Relaxed structures: YPd5Ga

One point defect at a time was put into YPd5Ga: Y vacancy; Ga interstitial. The perfect cell has 28 atoms. Its lattice was held, and the atoms relaxed.

YPd5Ga (P4/mmm), relaxed in PBEsol (our DFT code):
{"group": "P4/mmm", "cell": {"a": 4.041, "c": 7.051}, "sites": [["Ga", "1d", 0.5, 0.5, 0.5], ["Pd", "1c", 0.5, 0.5, 0], ["Pd", "4i", 0, 0.5, 0.291], ["Y", "1a", 0, 0, 0]]}

YPd5Ga (P4/mmm), relaxed in optPBE-vdW (VASP):
{"group": "P4/mmm", "cell": {"a": 4.125, "c": 7.184}, "sites": [["Ga", "1d", 0.5, 0.5, 0.5], ["Pd", "1c", 0.5, 0.5, 0], ["Pd", "4i", 0, 0.5, 0.2907], ["Y", "1a", 0, 0, 0]]}

YPd5Ga (P4/mmm), relaxed in r2SCAN+D3(BJ) (our DFT code):
{"group": "P4/mmm", "cell": {"a": 4.052, "c": 7.052}, "sites": [["Ga", "1d", 0.5, 0.5, 0.5], ["Pd", "1c", 0.5, 0.5, 0], ["Pd", "4i", 0, 0.5, 0.2919], ["Y", "1a", 0, 0, 0]]}

A neutral Y vacancy in YPd5Ga (P4/mmm), 28-atom cell, relaxed in r2SCAN (our DFT code):
{"group": "I4/mmm", "cell": {"a": 8.154, "c": 14.188}, "sites": [["Ga", "8f", 0.25, 0.25, 0.25], ["Pd", "8h", 0.2446, 0.2446, 0], ["Pd", "16n", 0, 0.2407, 0.1424], ["Pd", "16n", 0, 0.2518, 0.3537], ["Y", "2b", 0, 0, 0.5], ["Y", "4c", 0, 0.5, 0]]}

A neutral Y vacancy in YPd5Ga (P4/mmm), 28-atom cell, relaxed in PBEsol (our DFT code):
{"group": "I4/mmm", "cell": {"a": 8.083, "c": 14.102}, "sites": [["Ga", "8f", 0.25, 0.25, 0.25], ["Pd", "8h", 0.2447, 0.2447, 0], ["Pd", "16n", 0, 0.2399, 0.1416], ["Pd", "16n", 0, 0.2519, 0.3542], ["Y", "2b", 0, 0, 0.5], ["Y", "4c", 0, 0.5, 0]]}

A neutral Y vacancy in YPd5Ga (P4/mmm), 28-atom cell, relaxed in optPBE-vdW (VASP):
{"group": "I4/mmm", "cell": {"a": 8.25, "c": 14.367}, "sites": [["Ga", "8f", 0.25, 0.25, 0.25], ["Pd", "8h", 0.2454, 0.2454, 0], ["Pd", "16n", 0, 0.2408, 0.1416], ["Pd", "16n", 0, 0.2518, 0.3543], ["Y", "2b", 0, 0, 0.5], ["Y", "4c", 0, 0.5, 0]]}

A neutral Y vacancy in YPd5Ga (P4/mmm), 28-atom cell, relaxed in r2SCAN+D3(BJ) (our DFT code):
{"group": "I4/mmm", "cell": {"a": 8.104, "c": 14.104}, "sites": [["Ga", "8f", 0.25, 0.25, 0.25], ["Pd", "8h", 0.2442, 0.2442, 0], ["Pd", "16n", 0, 0.2403, 0.1422], ["Pd", "16n", 0, 0.252, 0.3537], ["Y", "2b", 0, 0, 0.5], ["Y", "4c", 0, 0.5, 0]]}

A neutral Ga interstitial in YPd5Ga (P4/mmm), 28-atom cell, relaxed in r2SCAN (our DFT code):
{"group": "I4/mmm", "cell": {"a": 8.154, "c": 14.188}, "sites": [["Ga", "2a", 0, 0, 0], ["Ga", "8h", 0.2427, 0.2427, 0.5], ["Pd", "8f", 0.25, 0.25, 0.25], ["Pd", "16n", 0, 0.2508, 0.3944], ["Pd", "16n", 0, 0.2547, 0.104], ["Y", "4d", 0, 0.5, 0.25], ["Y", "4e", 0, 0, 0.2507]]}

A neutral Ga interstitial in YPd5Ga (P4/mmm), 28-atom cell, relaxed in PBEsol (our DFT code):
{"group": "I4/mmm", "cell": {"a": 8.083, "c": 14.102}, "sites": [["Ga", "2a", 0, 0, 0], ["Ga", "8h", 0.2427, 0.2427, 0.5], ["Pd", "8f", 0.25, 0.25, 0.25], ["Pd", "16n", 0, 0.2504, 0.3938], ["Pd", "16n", 0, 0.2552, 0.1045], ["Y", "4d", 0, 0.5, 0.25], ["Y", "4e", 0, 0, 0.2503]]}

A neutral Ga interstitial in YPd5Ga (P4/mmm), 28-atom cell, relaxed in optPBE-vdW (VASP):
{"group": "I4/mmm", "cell": {"a": 8.25, "c": 14.367}, "sites": [["Ga", "2a", 0, 0, 0], ["Ga", "8h", 0.2418, 0.2418, 0.5], ["Pd", "8f", 0.25, 0.25, 0.25], ["Pd", "16n", 0, 0.2505, 0.3934], ["Pd", "16n", 0, 0.255, 0.1044], ["Y", "4d", 0, 0.5, 0.25], ["Y", "4e", 0, 0, 0.2501]]}

A neutral Ga interstitial in YPd5Ga (P4/mmm), 28-atom cell, relaxed in r2SCAN+D3(BJ) (our DFT code):
{"group": "I4/mmm", "cell": {"a": 8.104, "c": 14.104}, "sites": [["Ga", "2a", 0, 0, 0], ["Ga", "8h", 0.243, 0.243, 0.5], ["Pd", "8f", 0.25, 0.25, 0.25], ["Pd", "16n", 0, 0.2505, 0.3944], ["Pd", "16n", 0, 0.2552, 0.1042], ["Y", "4d", 0, 0.5, 0.25], ["Y", "4e", 0, 0, 0.2505]]}
